Relaxed structures: La2YMn4Sn4

In La2YMn4Sn4, every La atom was replaced by Ce, Sm or Gd. Each began in the structure of La2YMn4Sn4, and the atoms and the lattice relaxed within its symmetry.

La2YMn4Sn4 (Immm), spin-polarized, not the ground state, relaxed in PBEsol:
{"group": "Immm", "cell": {"a": 4.625, "b": 7.054, "c": 14.934}, "sites": [["La", "4j", 0, 0.5, 0.1305], ["Mn", "8l", 0, 0.3149, 0.3258], ["Sn", "4h", 0, 0.2092, 0.5], ["Sn", "4i", 0, 0, 0.2124], ["Y", "2a", 0, 0, 0]]}
